Relaxed structures: Ba2Pt4NiGe3

One point defect at a time was put into Ba2Pt4NiGe3: Ni-on-Ge antisite (4-fold site); Ge vacancy (5-fold site); Pt vacancy (site 1 of 3). The perfect cell has 30 atoms. Its lattice was held, and the atoms relaxed.

Ba2Pt4NiGe3 (P-4m2), relaxed in r2SCAN+rVV10:
{"group": "P-4m2", "cell": {"a": 4.427, "c": 10.223}, "sites": [["Ba", "2g", 0, 0.5, 0.2417], ["Ge", "1b", 0.5, 0.5, 0], ["Ge", "2g", 0, 0.5, 0.6237], ["Ni", "1a", 0, 0, 0], ["Pt", "1c", 0.5, 0.5, 0.5], ["Pt", "1d", 0, 0, 0.5], ["Pt", "2g", 0, 0.5, 0.877]]}

A neutral Ni-on-Ge antisite (4-fold site) in Ba2Pt4NiGe3 (P-4m2), 30-atom cell, relaxed in r2SCAN:
{"group": "C222", "cell": {"a": 6.291, "b": 18.873, "c": 10.268}, "sites": [["Ba", "4k", 0.25, 0.25, 0.2365], ["Ba", "8l", 0.2397, 0.4183, 0.7609], ["Ge", "4g", 0, 0.1643, 0], ["Ge", "4k", 0.25, 0.25, 0.6293], ["Ge", "8l", 0.2353, 0.0857, 0.3803], ["Ni", "2a", 0, 0, 0], ["Ni", "2b", 0, 0.5, 0], ["Ni", "4g", 0, 0.3459, 0], ["Pt", "2c", 0, 0.5, 0.5], ["Pt", "2d", 0, 0, 0.5], ["Pt", "4h", 0, 0.1766, 0.5], ["Pt", "4h", 0, 0.3389, 0.5], ["Pt", "4k", 0.25, 0.25, 0.8876], ["Pt", "8l", 0.2386, 0.0826, 0.1309]]}

A neutral Ni-on-Ge antisite (4-fold site) in Ba2Pt4NiGe3 (P-4m2), 30-atom cell, relaxed in PBEsol:
{"group": "C222", "cell": {"a": 6.218, "b": 18.653, "c": 10.232}, "sites": [["Ba", "4k", 0.25, 0.25, 0.2349], ["Ba", "8l", 0.2396, 0.4185, 0.7606], ["Ge", "4g", 0, 0.1632, 0], ["Ge", "4k", 0.25, 0.25, 0.6336], ["Ge", "8l", 0.2364, 0.0861, 0.3791], ["Ni", "2a", 0, 0, 0], ["Ni", "2b", 0, 0.5, 0], ["Ni", "4g", 0, 0.3458, 0], ["Pt", "2c", 0, 0.5, 0.5], ["Pt", "2d", 0, 0, 0.5], ["Pt", "4h", 0, 0.1765, 0.5], ["Pt", "4h", 0, 0.3368, 0.5], ["Pt", "4k", 0.25, 0.25, 0.8872], ["Pt", "8l", 0.2401, 0.082, 0.1324]]}

A neutral Ni-on-Ge antisite (4-fold site) in Ba2Pt4NiGe3 (P-4m2), 30-atom cell, relaxed in r2SCAN+rVV10:
{"group": "C222", "cell": {"a": 6.261, "b": 18.782, "c": 10.223}, "sites": [["Ba", "4k", 0.25, 0.25, 0.2362], ["Ba", "8l", 0.2395, 0.4184, 0.7606], ["Ge", "4g", 0, 0.164, 0], ["Ge", "4k", 0.25, 0.25, 0.6309], ["Ge", "8l", 0.2353, 0.0859, 0.3799], ["Ni", "2a", 0, 0, 0], ["Ni", "2b", 0, 0.5, 0], ["Ni", "4g", 0, 0.3456, 0], ["Pt", "2c", 0, 0.5, 0.5], ["Pt", "2d", 0, 0, 0.5], ["Pt", "4h", 0, 0.1768, 0.5], ["Pt", "4h", 0, 0.3383, 0.5], ["Pt", "4k", 0.25, 0.25, 0.8873], ["Pt", "8l", 0.2392, 0.0824, 0.1313]]}

A neutral Ge vacancy (5-fold site) in Ba2Pt4NiGe3 (P-4m2), 30-atom cell, relaxed in r2SCAN:
29
Lattice="4.4485 -4.4485 0 4.4485 8.8969 0 0 0 10.2681" pbc="T T T"
Ni 4.293 -4.248 0.023
Ge 2.37 -2.329 0.047
Ge 6.527 2.329 0.047
Ni 4.604 4.248 0.023
Pt 2.207 -0.022 1.172
Pt 2.241 4.47 1.172
Pt 6.673 4.448 1.495
Ba 4.525 -2.177 2.448
Ba 4.372 2.177 2.448
Ba 4.448 6.673 2.599
Ge 2.221 -0.003 3.825
Ge 2.228 4.451 3.825
Ge 6.673 4.448 4.035
Pt 4.522 -4.125 5.026
Pt 2.541 -2.149 5.006
Pt 6.355 2.149 5.006
Pt 4.375 4.125 5.026
Pt 4.448 0 5.132
Pt 2.224 2.224 5.145
Ge 4.567 -2.081 6.48
Ge 4.33 2.081 6.48
Ba 6.673 4.448 7.638
Ba 1.962 -0.218 7.712
Ba 2.486 4.667 7.712
Pt 4.489 -2.153 8.921
Pt 4.408 2.153 8.921
Pt 4.448 6.673 9.589
Ni 4.448 0 10.195
Ge 2.224 2.224 10.18

A neutral Ge vacancy (5-fold site) in Ba2Pt4NiGe3 (P-4m2), 30-atom cell, relaxed in PBEsol:
29
Lattice="4.3965 -4.3965 0 4.3965 8.793 0 0 0 10.232" pbc="T T T"
Ni 4.399 -4.136 0.017
Ge 2.427 -2.185 0.044
Ge 6.366 2.185 0.044
Ni 4.395 4.136 0.017
Pt 2.24 0.032 1.3
Pt 6.553 -0.032 1.3
Pt 6.595 4.397 1.308
Ba 4.397 6.595 2.389
Ba 4.444 -2.21 2.566
Ba 4.349 2.21 2.566
Ge 6.595 4.397 3.826
Ge 2.212 -0.061 3.874
Ge 6.581 0.061 3.874
Pt 4.397 0 5.109
Pt 2.198 2.198 5.137
Pt 6.853 2.273 5.081
Pt 4.39 4.451 5.099
Pt 6.337 6.52 5.081
Pt 4.404 8.739 5.099
Ge 4.284 -2.211 6.261
Ge 4.509 2.211 6.261
Ba 2.003 -0.141 7.695
Ba 2.394 4.538 7.695
Ba 6.595 4.397 7.776
Pt 4.456 -2.102 8.757
Pt 4.337 2.102 8.757
Pt 4.397 6.595 9.564
Ni 4.397 0 10.175
Ge 2.198 2.198 10.178

A neutral Ge vacancy (5-fold site) in Ba2Pt4NiGe3 (P-4m2), 30-atom cell, relaxed in r2SCAN+rVV10:
29
Lattice="4.4269 -4.4269 0 4.4269 8.8537 0 0 0 10.2227" pbc="T T T"
Ni 4.276 -4.229 0.02
Ge 2.36 -2.318 0.044
Ge 6.493 2.318 0.044
Ni 4.578 4.229 0.02
Pt 2.194 -0.024 1.173
Pt 2.233 4.451 1.173
Pt 6.64 4.427 1.486
Ba 4.498 -2.171 2.444
Ba 4.355 2.171 2.444
Ba 4.427 6.64 2.576
Ge 2.212 -0.003 3.797
Ge 2.215 4.43 3.797
Ge 6.64 4.427 4.005
Pt 4.496 -4.13 5.015
Pt 2.498 -2.145 4.998
Pt 6.355 2.145 4.998
Pt 4.358 4.13 5.015
Pt 4.427 0 5.102
Pt 2.213 2.213 5.117
Ge 4.539 -2.074 6.447
Ge 4.315 2.074 6.447
Ba 6.64 4.427 7.611
Ba 1.953 -0.216 7.682
Ba 2.474 4.643 7.682
Pt 4.471 -2.137 8.879
Pt 4.383 2.137 8.879
Pt 4.427 6.64 9.525
Ge 2.213 2.213 10.142
Ni 4.427 0 10.159

A neutral Pt vacancy (site 1 of 3) in Ba2Pt4NiGe3 (P-4m2), 30-atom cell, relaxed in r2SCAN:
{"group": "C222", "cell": {"a": 6.291, "b": 18.873, "c": 10.268}, "sites": [["Ba", "4k", 0.25, 0.25, 0.2327], ["Ba", "8l", 0.2432, 0.4182, 0.749], ["Ge", "2b", 0, 0.5, 0], ["Ge", "4g", 0, 0.1601, 0], ["Ge", "4k", 0.25, 0.25, 0.6337], ["Ge", "8l", 0.2404, 0.0879, 0.3859], ["Ni", "2a", 0, 0, 0], ["Ni", "4g", 0, 0.3395, 0], ["Pt", "2d", 0, 0, 0.5], ["Pt", "4h", 0, 0.1763, 0.5], ["Pt", "4h", 0, 0.3327, 0.5], ["Pt", "4k", 0.25, 0.25, 0.8883], ["Pt", "8l", 0.2479, 0.0813, 0.1313]]}

A neutral Pt vacancy (site 1 of 3) in Ba2Pt4NiGe3 (P-4m2), 30-atom cell, relaxed in PBEsol:
{"group": "C222", "cell": {"a": 6.218, "b": 18.653, "c": 10.232}, "sites": [["Ba", "4k", 0.25, 0.25, 0.2318], ["Ba", "8l", 0.2456, 0.4179, 0.7498], ["Ge", "2b", 0, 0.5, 0], ["Ge", "4g", 0, 0.1594, 0], ["Ge", "4k", 0.25, 0.25, 0.6374], ["Ge", "8l", 0.2478, 0.0868, 0.3849], ["Ni", "2a", 0, 0, 0], ["Ni", "4g", 0, 0.3406, 0], ["Pt", "2d", 0, 0, 0.5], ["Pt", "4h", 0, 0.1735, 0.5], ["Pt", "4h", 0, 0.3294, 0.5], ["Pt", "4k", 0.25, 0.25, 0.8884], ["Pt", "8l", 0.2487, 0.0809, 0.1341]]}

A neutral Pt vacancy (site 1 of 3) in Ba2Pt4NiGe3 (P-4m2), 30-atom cell, relaxed in r2SCAN+rVV10:
{"group": "C222", "cell": {"a": 6.261, "b": 18.782, "c": 10.223}, "sites": [["Ba", "4k", 0.25, 0.25, 0.2328], ["Ba", "8l", 0.244, 0.4181, 0.749], ["Ge", "2b", 0, 0.5, 0], ["Ge", "4g", 0, 0.1599, 0], ["Ge", "4k", 0.25, 0.25, 0.6348], ["Ge", "8l", 0.2433, 0.0874, 0.3856], ["Ni", "2a", 0, 0, 0], ["Ni", "4g", 0, 0.3396, 0], ["Pt", "2d", 0, 0, 0.5], ["Pt", "4h", 0, 0.1754, 0.5], ["Pt", "4h", 0, 0.3316, 0.5], ["Pt", "4k", 0.25, 0.25, 0.8882], ["Pt", "8l", 0.2483, 0.0812, 0.1321]]}
